Relaxed structures: ScFe2Al4

In ScFe2Al4, one Al atom in 16 was replaced by Zn, Ge or Tl. All runs used one cell of 28 atoms, in which the atoms and the lattice relaxed.

ScFe2Al4 (I4/mmm), spin-polarized, relaxed in r2SCAN:
{"group": "I4/mmm", "cell": {"a": 6.441, "c": 5.001}, "sites": [["Al", "8h", 0.2003, 0.2003, 0.5], ["Fe", "4d", 0, 0.5, 0.25], ["Sc", "2a", 0, 0, 0]]}

ScFe2Al4 (I4/mmm), spin-polarized, relaxed in PBEsol:
{"group": "I4/mmm", "cell": {"a": 6.341, "c": 4.975}, "sites": [["Al", "8h", 0.2006, 0.2006, 0.5], ["Fe", "4d", 0, 0.5, 0.25], ["Sc", "2a", 0, 0, 0]]}

ScFe2Al4 (I4/mmm), spin-polarized, relaxed in HSEsol:
{"group": "I4/mmm", "cell": {"a": 6.463, "c": 5.018}, "sites": [["Al", "8h", 0.2007, 0.2007, 0.5], ["Fe", "4d", 0, 0.5, 0.25], ["Sc", "2a", 0, 0, 0]]}

ScFe2Al4 (I4/mmm), spin-polarized, relaxed in HSE06:
{"group": "I4/mmm", "cell": {"a": 6.532, "c": 5.059}, "sites": [["Al", "8h", 0.2003, 0.2003, 0.5], ["Fe", "4d", 0, 0.5, 0.25], ["Sc", "2a", 0, 0, 0]]}

Zn substituting for Al in ScFe2Al4 (I4/mmm), 1 in 16, spin-polarized, relaxed in r2SCAN:
{"group": "Imm2", "cell": {"a": 9.131, "b": 10.0, "c": 9.093}, "sites": [["Al", "2a", 0, 0, 0.2994], ["Al", "2b", 0, 0.5, 0.3008], ["Al", "2b", 0, 0.5, 0.7018], ["Al", "4c", 0.1985, 0, 0.5031], ["Al", "4c", 0.1999, 0.5, 0.501], ["Al", "4d", 0, 0.2469, 0.7987], ["Al", "4d", 0, 0.2492, 0.1994], ["Al", "8e", 0.2002, 0.2503, 0.9997], ["Fe", "8e", 0.2469, 0.3746, 0.2511], ["Fe", "8e", 0.2498, 0.1252, 0.2506], ["Sc", "2a", 0, 0, 0.9936], ["Sc", "2b", 0, 0.5, 0.0009], ["Sc", "4d", 0, 0.2502, 0.4994], ["Zn", "2a", 0, 0, 0.6948]]}

Zn substituting for Al in ScFe2Al4 (I4/mmm), 1 in 16, spin-polarized, relaxed in PBEsol:
{"group": "Imm2", "cell": {"a": 8.973, "b": 9.94, "c": 8.933}, "sites": [["Al", "2a", 0, 0, 0.297], ["Al", "2b", 0, 0.5, 0.3013], ["Al", "2b", 0, 0.5, 0.7022], ["Al", "4c", 0.1973, 0, 0.5031], ["Al", "4c", 0.2002, 0.5, 0.5018], ["Al", "4d", 0, 0.2462, 0.7982], ["Al", "4d", 0, 0.2497, 0.1995], ["Al", "8e", 0.2007, 0.2505, 0.9998], ["Fe", "8e", 0.2458, 0.3747, 0.2521], ["Fe", "8e", 0.2499, 0.1251, 0.2507], ["Sc", "2a", 0, 0, 0.9906], ["Sc", "2b", 0, 0.5, 0.0016], ["Sc", "4d", 0, 0.2503, 0.4988], ["Zn", "2a", 0, 0, 0.6944]]}

Zn substituting for Al in ScFe2Al4 (I4/mmm), 1 in 16, spin-polarized, relaxed in HSEsol:
{"group": "Imm2", "cell": {"a": 9.176, "b": 10.012, "c": 9.134}, "sites": [["Al", "2a", 0, 0, 0.2996], ["Al", "2b", 0, 0.5, 0.302], ["Al", "2b", 0, 0.5, 0.7], ["Al", "4c", 0.2006, 0, 0.5026], ["Al", "4c", 0.2029, 0.5, 0.501], ["Al", "4d", 0, 0.2475, 0.7973], ["Al", "4d", 0, 0.2492, 0.2012], ["Al", "8e", 0.1997, 0.2502, 0], ["Fe", "8e", 0.2476, 0.3752, 0.2509], ["Fe", "8e", 0.2499, 0.125, 0.2508], ["Sc", "2a", 0, 0, 0.9935], ["Sc", "2b", 0, 0.5, 0.0007], ["Sc", "4d", 0, 0.2505, 0.4995], ["Zn", "2a", 0, 0, 0.6943]]}

Zn substituting for Al in ScFe2Al4 (I4/mmm), 1 in 16, spin-polarized, relaxed in HSE06:
{"group": "Imm2", "cell": {"a": 9.281, "b": 10.101, "c": 9.231}, "sites": [["Al", "2a", 0, 0, 0.3008], ["Al", "2b", 0, 0.5, 0.3021], ["Al", "2b", 0, 0.5, 0.6989], ["Al", "4c", 0.2011, 0, 0.5024], ["Al", "4c", 0.2029, 0.5, 0.5004], ["Al", "4d", 0, 0.2479, 0.7978], ["Al", "4d", 0, 0.2495, 0.2011], ["Al", "8e", 0.1993, 0.2502, 0.0001], ["Fe", "8e", 0.2474, 0.3747, 0.2507], ["Fe", "8e", 0.25, 0.3749, 0.7507], ["Sc", "2a", 0, 0, 0.995], ["Sc", "2b", 0, 0.5, 0], ["Sc", "4d", 0, 0.2506, 0.4997], ["Zn", "2a", 0, 0, 0.694]]}

Ge substituting for Al in ScFe2Al4 (I4/mmm), 1 in 16, spin-polarized, relaxed in r2SCAN:
{"group": "Imm2", "cell": {"a": 9.087, "b": 10.009, "c": 9.108}, "sites": [["Al", "2a", 0, 0, 0.2928], ["Al", "2b", 0, 0.5, 0.3012], ["Al", "2b", 0, 0.5, 0.7024], ["Al", "4c", 0.199, 0, 0.4984], ["Al", "4c", 0.199, 0.5, 0.5024], ["Al", "4d", 0, 0.2504, 0.2007], ["Al", "4d", 0, 0.2517, 0.8001], ["Al", "8e", 0.1999, 0.2498, 0.0005], ["Fe", "8e", 0.2498, 0.1252, 0.7513], ["Fe", "8e", 0.2499, 0.3744, 0.7507], ["Ge", "2a", 0, 0, 0.6971], ["Sc", "2a", 0, 0, 0.9909], ["Sc", "2b", 0, 0.5, 0.0021], ["Sc", "4d", 0, 0.2486, 0.5002]]}

Ge substituting for Al in ScFe2Al4 (I4/mmm), 1 in 16, spin-polarized, relaxed in PBEsol:
{"group": "Imm2", "cell": {"a": 8.946, "b": 9.948, "c": 8.975}, "sites": [["Al", "2a", 0, 0, 0.2912], ["Al", "2b", 0, 0.5, 0.3011], ["Al", "2b", 0, 0.5, 0.7024], ["Al", "4c", 0.1993, 0, 0.4979], ["Al", "4c", 0.2004, 0.5, 0.5024], ["Al", "4d", 0, 0.2509, 0.2015], ["Al", "4d", 0, 0.2517, 0.7997], ["Al", "8e", 0.2004, 0.2498, 0.0006], ["Fe", "8e", 0.2497, 0.1249, 0.7508], ["Fe", "8e", 0.2498, 0.3744, 0.7511], ["Ge", "2a", 0, 0, 0.6984], ["Sc", "2a", 0, 0, 0.9908], ["Sc", "2b", 0, 0.5, 0.0022], ["Sc", "4d", 0, 0.249, 0.5005]]}

Ge substituting for Al in ScFe2Al4 (I4/mmm), 1 in 16, spin-polarized, relaxed in HSEsol:
{"group": "Imm2", "cell": {"a": 9.108, "b": 10.022, "c": 9.168}, "sites": [["Al", "2a", 0, 0, 0.2911], ["Al", "2b", 0, 0.5, 0.3011], ["Al", "2b", 0, 0.5, 0.7047], ["Al", "4c", 0.1982, 0, 0.4983], ["Al", "4c", 0.1983, 0.5, 0.5024], ["Al", "4d", 0, 0.2506, 0.2021], ["Al", "4d", 0, 0.2511, 0.7991], ["Al", "8e", 0.1996, 0.2497, 0.0004], ["Fe", "8e", 0.2494, 0.3745, 0.7505], ["Fe", "8e", 0.2498, 0.1252, 0.7511], ["Ge", "2a", 0, 0, 0.6973], ["Sc", "2a", 0, 0, 0.9898], ["Sc", "2b", 0, 0.5, 0.0032], ["Sc", "4d", 0, 0.2472, 0.5006]]}

Ge substituting for Al in ScFe2Al4 (I4/mmm), 1 in 16, spin-polarized, relaxed in HSE06:
{"group": "Imm2", "cell": {"a": 9.215, "b": 10.098, "c": 9.276}, "sites": [["Al", "2a", 0, 0, 0.2919], ["Al", "2b", 0, 0.5, 0.3018], ["Al", "2b", 0, 0.5, 0.7041], ["Al", "4c", 0.1978, 0, 0.4983], ["Al", "4c", 0.198, 0.5, 0.5022], ["Al", "4d", 0, 0.2506, 0.2015], ["Al", "4d", 0, 0.2515, 0.7997], ["Al", "8e", 0.1991, 0.2496, 0.0004], ["Fe", "8e", 0.2493, 0.3745, 0.7505], ["Fe", "8e", 0.2499, 0.3746, 0.2511], ["Ge", "2a", 0, 0, 0.6966], ["Sc", "2a", 0, 0, 0.9899], ["Sc", "2b", 0, 0.5, 0.0034], ["Sc", "4d", 0, 0.2475, 0.5006]]}

Tl substituting for Al in ScFe2Al4 (I4/mmm), 1 in 16, spin-polarized, relaxed in r2SCAN:
{"group": "Imm2", "cell": {"a": 9.256, "b": 10.076, "c": 9.13}, "sites": [["Al", "2a", 0, 0, 0.3035], ["Al", "2b", 0, 0.5, 0.3038], ["Al", "2b", 0, 0.5, 0.6985], ["Al", "4c", 0.202, 0.5, 0.5009], ["Al", "4c", 0.2094, 0, 0.4943], ["Al", "4d", 0, 0.2482, 0.1979], ["Al", "4d", 0, 0.2573, 0.8035], ["Al", "8e", 0.2017, 0.2489, 0.0001], ["Fe", "8e", 0.2396, 0.373, 0.2512], ["Fe", "8e", 0.2489, 0.1254, 0.2497], ["Sc", "2a", 0, 0, 0.0033], ["Sc", "2b", 0, 0.5, 0.0032], ["Sc", "4d", 0, 0.2544, 0.4984], ["Tl", "2a", 0, 0, 0.6938]]}

Tl substituting for Al in ScFe2Al4 (I4/mmm), 1 in 16, spin-polarized, relaxed in PBEsol:
{"group": "Imm2", "cell": {"a": 9.104, "b": 10.006, "c": 8.974}, "sites": [["Al", "2a", 0, 0, 0.3025], ["Al", "2b", 0, 0.5, 0.3021], ["Al", "2b", 0, 0.5, 0.7002], ["Al", "4c", 0.2014, 0.5, 0.5013], ["Al", "4c", 0.2102, 0, 0.4939], ["Al", "4d", 0, 0.2488, 0.1981], ["Al", "4d", 0, 0.2566, 0.803], ["Al", "8e", 0.2024, 0.249, 0.0002], ["Fe", "8e", 0.2386, 0.3722, 0.2524], ["Fe", "8e", 0.2486, 0.1259, 0.2496], ["Sc", "2a", 0, 0, 0.0021], ["Sc", "2b", 0, 0.5, 0.0034], ["Sc", "4d", 0, 0.2552, 0.4978], ["Tl", "2a", 0, 0, 0.6926]]}

Tl substituting for Al in ScFe2Al4 (I4/mmm), 1 in 16, spin-polarized, relaxed in HSEsol:
{"group": "Imm2", "cell": {"a": 9.302, "b": 10.071, "c": 9.161}, "sites": [["Al", "2a", 0, 0, 0.3038], ["Al", "2b", 0, 0.5, 0.3045], ["Al", "2b", 0, 0.5, 0.6969], ["Al", "4c", 0.2042, 0.5, 0.5009], ["Al", "4c", 0.211, 0, 0.4948], ["Al", "4d", 0, 0.2481, 0.1992], ["Al", "4d", 0, 0.2572, 0.8024], ["Al", "8e", 0.2014, 0.2489, 0.0006], ["Fe", "8e", 0.2409, 0.3735, 0.2512], ["Fe", "8e", 0.2494, 0.1252, 0.2502], ["Sc", "2a", 0, 0, 0.0012], ["Sc", "2b", 0, 0.5, 0.0026], ["Sc", "4d", 0, 0.2544, 0.4988], ["Tl", "2a", 0, 0, 0.6909]]}

Tl substituting for Al in ScFe2Al4 (I4/mmm), 1 in 16, spin-polarized, relaxed in HSE06:
{"group": "Imm2", "cell": {"a": 9.423, "b": 10.141, "c": 9.285}, "sites": [["Al", "2a", 0, 0, 0.3044], ["Al", "2b", 0, 0.5, 0.3046], ["Al", "2b", 0, 0.5, 0.6959], ["Al", "4c", 0.2039, 0.5, 0.5005], ["Al", "4c", 0.2106, 0, 0.4946], ["Al", "4d", 0, 0.2484, 0.1998], ["Al", "4d", 0, 0.2574, 0.8024], ["Al", "8e", 0.2002, 0.249, 0.0006], ["Fe", "8e", 0.2406, 0.3736, 0.2513], ["Fe", "8e", 0.2495, 0.125, 0.2499], ["Sc", "2a", 0, 0, 0.0021], ["Sc", "2b", 0, 0.5, 0.0022], ["Sc", "4d", 0, 0.2547, 0.4989], ["Tl", "2a", 0, 0, 0.6911]]}
